WTaIr2Co4 (Amm2)

WTaIr2Co4 was modelled from WMoIr2Co4 (Amm2; itself made from WCo3 by substitution) by replacing Mo by Ta.

We optimised the atoms and lattice with plane-wave PBEsol in VASP, keeping the symmetry. We then ran r2SCAN (VASP) and all-electron LDA (FLEUR) on the result. For comparison we relaxed it with the machine-learned potential PET-OMat-S.

Computing times, on virtual CPUs of a shared server
Method | k-points | One run
PBEsol (VASP) | 8×8×8 | not given
LDA (FLEUR) | 8×8×8 | 48 min on 8 CPUs
r2SCAN (VASP) | 8×8×8 | not given
PET-OMat-S | n/a | under 1 s on 1 CPU
One run is the wall time to compute the 8-atom cell from scratch, at fixed geometry with those k-points, plus any analysis of its bands, orbitals and charges, which differs between methods.

The density of states is a broadened average over interpolated bands, and can be 20% or more from the value at the Fermi level itself. The spins were started parallel, and another order may lie lower.

Orthorhombic, Amm2 (No. 38), with a = 4.174 Å, b = 5.289 Å, c = 9.100 Å
Co 2a (0, 0, 0.838), 4d (0, 0.236, 0.084), 2b (1/2, 0, 0.162)
Ta 2b (1/2, 0, 0.666)
W 2a (0, 0, 0.325)
Ir 4e (1/2, 0.256, 0.420)

At 0 K, PET-OMat-S finds no imaginary vibration in a supercell of 64 atoms.

Formation energy (eV/atom): PBEsol gives −0.303, PET-OMat-S gives −0.291
Spin moment per atom (μB): PBEsol gives 0.06, r2SCAN gives 0.35, LDA gives 0.00
Volume per atom (Å³): PBEsol gives 12.56, PET-OMat-S gives 12.99
Bulk modulus (GPa): PET-OMat-S gives 268
Density of states at E_F (states/eV per atom): PBEsol gives 0.78, r2SCAN gives 0.38, LDA gives 0.80

It has no band gap in PBEsol, and the states at the Fermi level are mainly Co d. With 11×10×10 k-points in place of 8×8×8, PBEsol gives a spin moment per atom of 0.09 μB.